Relaxed structures: RhCu3

In RhCu3, a fraction x of the Cu atoms was replaced by Ag. Every composition used one cell of 4 atoms with 3 of these sites, and the atoms and the lattice relaxed.

RhAg3 (Cmmm), relaxed in PBEsol (VASP):
{"group": "Cmmm", "cell": {"a": 5.697, "b": 7.999, "c": 2.758}, "sites": [["Ag", "2d", 0, 0, 0.5], ["Ag", "4e", 0.25, 0.25, 0], ["Rh", "2c", 0, 0.5, 0.5]]}
